Relaxed structures: Ta2VO6

Films of Ta2VO6 with (100) faces were cut to different thicknesses. Each has the bulk's composition, and bare surfaces. The in-plane lattice was held at the bulk's, and all atoms relaxed.

The (100) surface of Ta2VO6 (P42/mnm), 4.8 Å film, spin-polarized, not the ground state, relaxed in r2SCAN:
18
Lattice="4.7734 0 0 0 9.1056 0 0 0 17.3165" pbc="T T F"
O 4.102 4.553 6.411
O 0.097 1.612 6.514
O 0.097 7.494 6.514
Ta 4.429 3.025 7.547
Ta 4.429 6.081 7.547
V 4.752 0 7.764
O 2.687 2.788 8.212
O 2.687 6.317 8.212
O 0.588 4.553 8.573
O 2.975 0 8.743
O 0.3 1.765 9.104
O 0.3 7.341 9.104
V 2.365 4.553 9.553
Ta 2.043 1.528 9.769
Ta 2.043 7.578 9.769
O 2.483 2.941 10.802
O 2.483 6.164 10.802
O 1.716 0 10.905

The (100) surface of Ta2VO6 (P42/mnm), 4.8 Å film, spin-polarized, not the ground state, relaxed in PBEsol:
18
Lattice="4.7613 0 0 0 8.9693 0 0 0 17.3165" pbc="T T F"
O 4.123 4.485 6.405
O 0.133 1.522 6.568
O 0.133 7.447 6.568
Ta 4.408 2.967 7.568
Ta 4.408 6.003 7.568
V 4.742 0 7.835
O 2.627 2.744 8.169
O 2.627 6.226 8.169
O 0.607 4.485 8.578
O 2.987 0 8.739
O 0.246 1.741 9.148
O 0.246 7.228 9.148
V 2.361 4.485 9.481
Ta 2.027 1.518 9.749
Ta 2.027 7.451 9.749
O 2.514 2.962 10.749
O 2.514 6.007 10.749
O 1.742 0 10.912

The (100) surface of Ta2VO6 (P42/mnm), 4.8 Å film, spin-polarized, not the ground state, relaxed in r2SCAN+rVV10:
18
Lattice="4.7592 0 0 0 9.089 0 0 0 17.3165" pbc="T T F"
O 4.11 4.544 6.416
O 0.112 1.605 6.53
O 0.112 7.484 6.53
Ta 4.416 3.018 7.557
Ta 4.416 6.071 7.557
V 4.744 0 7.778
O 2.658 2.784 8.193
O 2.658 6.305 8.193
O 0.571 4.544 8.6
O 2.95 0 8.717
O 0.278 1.761 9.124
O 0.278 7.328 9.124
V 2.365 4.544 9.538
Ta 2.036 1.527 9.759
Ta 2.036 7.562 9.759
O 2.492 2.939 10.787
O 2.492 6.15 10.787
O 1.73 0 10.901

The (100) surface of Ta2VO6 (P42/mnm), 7.1 Å film, spin-polarized, not the ground state, relaxed in r2SCAN:
27
Lattice="4.7734 0 0 0 9.1056 0 0 0 19.6972" pbc="T T F"
O 4.279 1.582 6.453
O 4.279 7.524 6.453
O 4.061 4.553 6.564
V 0.067 0 7.379
Ta 4.679 3.017 7.577
Ta 4.679 6.088 7.577
O 1.114 4.553 8.225
O 1.131 1.581 8.347
O 1.131 7.525 8.347
O 3.528 0 8.831
O 3.427 2.97 8.928
O 3.427 6.135 8.928
Ta 2.387 1.325 9.849
V 2.387 4.553 9.849
Ta 2.387 7.78 9.849
O 1.346 2.97 10.769
O 1.346 6.135 10.769
O 1.245 0 10.866
O 3.642 1.581 11.351
O 3.642 7.525 11.351
O 3.66 4.553 11.473
Ta 0.094 3.017 12.121
Ta 0.094 6.088 12.121
V 4.707 0 12.318
O 0.713 4.553 13.134
O 0.495 1.582 13.244
O 0.495 7.524 13.244

The (100) surface of Ta2VO6 (P42/mnm), 7.1 Å film, spin-polarized, not the ground state, relaxed in PBEsol:
27
Lattice="4.7613 0 0 0 8.9693 0 0 0 19.6972" pbc="T T F"
O 4.254 1.537 6.446
O 4.254 7.432 6.446
O 4.129 4.485 6.524
V 0.073 0 7.439
Ta 4.672 2.955 7.575
Ta 4.672 6.014 7.575
O 1.145 1.557 8.322
O 1.136 4.485 8.27
O 1.145 7.413 8.322
O 3.542 0 8.854
O 3.408 2.966 8.941
O 3.408 6.004 8.941
Ta 2.381 1.324 9.849
V 2.381 4.485 9.849
Ta 2.381 7.645 9.849
O 1.219 0 10.843
O 1.353 2.966 10.756
O 1.353 6.004 10.756
O 3.616 1.557 11.375
O 3.625 4.485 11.427
O 3.616 7.413 11.375
Ta 0.089 2.955 12.123
Ta 0.089 6.014 12.123
V 4.689 0 12.259
O 0.632 4.485 13.174
O 0.508 1.537 13.251
O 0.508 7.432 13.251

The (100) surface of Ta2VO6 (P42/mnm), 7.1 Å film, spin-polarized, not the ground state, relaxed in r2SCAN+rVV10:
27
Lattice="4.7592 0 0 0 9.089 0 0 0 19.6972" pbc="T T F"
O 4.248 1.578 6.463
O 4.248 7.511 6.463
O 4.038 4.544 6.575
V 0.071 0 7.382
Ta 4.667 3.011 7.582
Ta 4.667 6.078 7.582
O 1.123 4.544 8.217
O 1.142 1.577 8.333
O 1.142 7.512 8.333
O 3.533 0 8.844
O 3.43 2.967 8.948
O 3.43 6.122 8.948
Ta 2.38 1.324 9.849
V 2.38 4.544 9.849
Ta 2.38 7.765 9.849
O 1.33 2.967 10.749
O 1.33 6.122 10.749
O 1.226 0 10.853
O 3.617 1.577 11.365
O 3.617 7.512 11.365
O 3.636 4.544 11.48
Ta 0.092 3.011 12.115
Ta 0.092 6.078 12.115
V 4.689 0 12.315
O 0.722 4.544 13.122
O 0.511 1.578 13.234
O 0.511 7.511 13.234

The (100) surface of Ta2VO6 (P42/mnm), 9.5 Å film, spin-polarized, not the ground state, relaxed in r2SCAN:
36
Lattice="4.7734 0 0 0 9.1056 0 0 0 22.0779" pbc="T T F"
O 4.22 1.647 6.365
O 4.22 7.459 6.365
O 3.92 4.553 6.523
V 4.759 0 7.474
Ta 4.58 3.017 7.493
Ta 4.58 6.088 7.493
O 1.052 4.553 8.135
O 1.026 1.644 8.376
O 1.026 7.462 8.376
O 3.322 2.972 8.9
O 3.322 6.134 8.9
O 3.265 0 8.97
Ta 2.279 1.524 9.848
V 2.279 4.553 9.808
Ta 2.279 7.581 9.848
O 1.368 0 10.724
O 1.313 2.956 10.798
O 1.313 6.15 10.798
O 3.7 1.597 11.28
O 3.7 7.508 11.28
O 3.755 4.553 11.354
Ta 4.666 3.028 12.23
Ta 4.666 6.077 12.23
V 4.665 0 12.27
O 0.878 4.553 13.108
O 0.935 1.581 13.178
O 0.935 7.524 13.178
O 3.412 2.909 13.702
O 3.412 6.197 13.702
O 3.439 0 13.943
Ta 2.193 1.536 14.585
V 2.372 4.553 14.604
Ta 2.193 7.57 14.585
O 1.533 0 15.555
O 1.833 2.906 15.713
O 1.833 6.2 15.713

The (100) surface of Ta2VO6 (P42/mnm), 9.5 Å film, spin-polarized, not the ground state, relaxed in PBEsol:
36
Lattice="4.7613 0 0 0 8.9693 0 0 0 22.0779" pbc="T T F"
O 4.171 1.526 6.425
O 4.171 7.443 6.425
O 4.052 4.485 6.467
V 4.695 0 7.52
Ta 4.588 2.953 7.524
Ta 4.588 6.016 7.524
O 1.046 4.485 8.232
O 1.022 1.553 8.35
O 1.022 7.416 8.35
O 3.313 0 8.897
O 3.299 2.97 8.883
O 3.299 5.999 8.883
V 2.263 4.485 9.826
Ta 2.294 1.467 9.873
Ta 2.294 7.503 9.873
O 1.294 0 10.795
O 1.292 2.961 10.786
O 1.292 6.009 10.786
O 3.672 1.524 11.292
O 3.675 4.485 11.283
O 3.672 7.445 11.292
Ta 4.674 3.018 12.205
Ta 4.674 5.951 12.205
V 4.644 0 12.252
O 0.918 1.514 13.195
O 0.933 4.485 13.181
O 0.918 7.455 13.195
O 3.403 2.932 13.728
O 3.403 6.038 13.728
O 3.426 0 13.845
Ta 2.207 1.532 14.554
V 2.315 4.485 14.558
Ta 2.207 7.438 14.554
O 1.671 0 15.611
O 1.79 2.958 15.652
O 1.79 6.011 15.652

The (100) surface of Ta2VO6 (P42/mnm), 9.5 Å film, spin-polarized, not the ground state, relaxed in r2SCAN+rVV10:
36
Lattice="4.7592 0 0 0 9.089 0 0 0 22.0779" pbc="T T F"
O 4.189 1.64 6.376
O 4.189 7.449 6.376
O 3.902 4.544 6.533
V 4.744 0 7.479
Ta 4.568 3.011 7.499
Ta 4.568 6.078 7.499
O 1.059 4.544 8.135
O 1.033 1.638 8.368
O 1.033 7.451 8.368
O 3.323 2.97 8.917
O 3.323 6.119 8.917
O 3.268 0 8.98
V 2.272 4.544 9.811
Ta 2.273 1.521 9.85
Ta 2.273 7.568 9.85
O 1.352 0 10.72
O 1.301 2.954 10.788
O 1.301 6.135 10.788
O 3.68 1.59 11.29
O 3.68 7.499 11.29
O 3.732 4.544 11.358
Ta 4.653 3.023 12.228
Ta 4.653 6.066 12.228
V 4.652 0 12.267
O 0.888 4.544 13.098
O 0.943 1.575 13.161
O 0.943 7.514 13.161
O 3.413 2.906 13.71
O 3.413 6.183 13.71
O 3.438 0 13.943
Ta 2.188 1.534 14.579
V 2.365 4.544 14.599
Ta 2.188 7.555 14.579
O 1.522 0 15.545
O 1.81 2.904 15.702
O 1.81 6.185 15.702
